Magnetic moments of Ba2MnTaO6 (I4/mmm)

The starting structure is Materials Project mp-1228319.

VASP relaxed the atoms and the lattice in PBE+U, with PBE PAW potentials (O, Mn_pv, Ba_sv_GW, Ta_pv), a 520 eV cutoff, Gaussian smearing of 0.05 eV, U = 3.9 eV on Mn d and 4×4×3 k-points along the computed cell's own vectors. r2SCAN was run once at that geometry, with no U, from the same starting spins. The spins are collinear and spin–orbit coupling is left out, so no moment has an orbital part. An atom's moment is the part within a sphere round it, so the atoms' moments needn't add up to the cell's. In a test, such moments on V to Ni lay typically 0.2 to 0.4 μB from measured ordered moments. In a test, a search of spin orders like the one below ended with antiparallel spins for three in four known antiferromagnets, and with parallel ones for seven in eight ferromagnets.

Computing times, on virtual CPUs of a shared Intel Xeon server
Method | k-points | Work | Runs | Total CPU time
PBE+U (VASP) | 4×4×3 | 1 cell of 20 atoms, relaxed | 12 | 3.2 h
r2SCAN (VASP) | 4×4×3 | 1 cell of 20 atoms, fixed geometry | 1 | 40 min
A total includes any relaxation, mostly from another method's geometry, and further runs for band edges, spin states, other properties or references, whose cells and meshes can differ.

A machine-learned potential finds that the relaxed structure, once disturbed, distorts and gains about 21 meV per atom or more. The PBE+U formation energy is against the pure elements, each relaxed by the same method but with no U on Mn. It includes the fitted corrections of Wang et al. (2021) that the Materials Project uses: −0.687 eV for each O and −1.668 eV for each Mn. In a test on known compounds, such values lay typically 0.05 eV per atom from measured enthalpies, and over 0.18 in one case of ten. It doesn't show whether the crystal is stable against other compounds.

The crystal is tetragonal (I4/mmm). Its 20-atom cell in extended XYZ format, in Å:
20
Lattice="0 4.159 4.159 0 -4.159 4.159 7.9341 0 0" pbc="T T T"
O 2.029 0 0
O 5.905 0 0
O 3.967 0 6.161
O 3.967 0 2.157
O 3.967 2.002 4.159
O 3.967 -2.002 4.159
O 5.996 0 4.159
O 1.938 0 4.159
O 0 0 2.002
O 0 0 6.316
O 0 -2.157 4.159
O 0 2.157 4.159
Mn 3.967 0 0
Mn 0 0 4.159
Ba 1.984 2.08 2.08
Ba 5.951 2.08 2.08
Ba 5.951 -2.08 2.08
Ba 1.984 -2.08 2.08
Ta 0 0 0
Ta 3.967 0 4.159

Spin moments in μB, in the same order of atoms:
PBE+U: −0.03 −0.03 0.01 0.01 0.01 0.01 0.03 0.03 −0.01 −0.01 −0.01 −0.01 3.84 −3.84 0.00 0.00 0.00 0.00 −0.03 0.03
r2SCAN: 0.00 0.00 0.02 0.02 0.02 0.02 0.00 0.00 −0.02 −0.02 −0.02 −0.02 3.72 −3.72 0.00 0.00 0.00 0.00 −0.04 0.04

Net spin moment of the 20-atom cell: PBE+U gives 0.00 μB, r2SCAN gives 0.00 μB
Formation energy: PBE+U gives −3.100 eV/atom
Volume: PBE+U gives 13.72 Å³ per atom

In PBE+U the state given has antiparallel spins that cancel, and a gap at the computed k-points. Its spins started with sizes of 5 μB on Mn. The cell was doubled to hold this order. The crystal was first relaxed from a start with parallel spins, and two other patterns of signs were then tried at that geometry. The lower lay 5 meV per atom of Mn below the first state, so it was relaxed in its turn and is the one given. The first had parallel spins, with a net moment of 8.00 μB for this cell. So small a difference leaves the true order open. The relaxation kept the symmetry of the atoms and their starting spins. Any distortions of under 0.02 Å were then averaged out. The crystal started in the space group Fm-3m and ended in I4/mmm. That change may belong to this one state at 0 K, and need not be seen in a sample.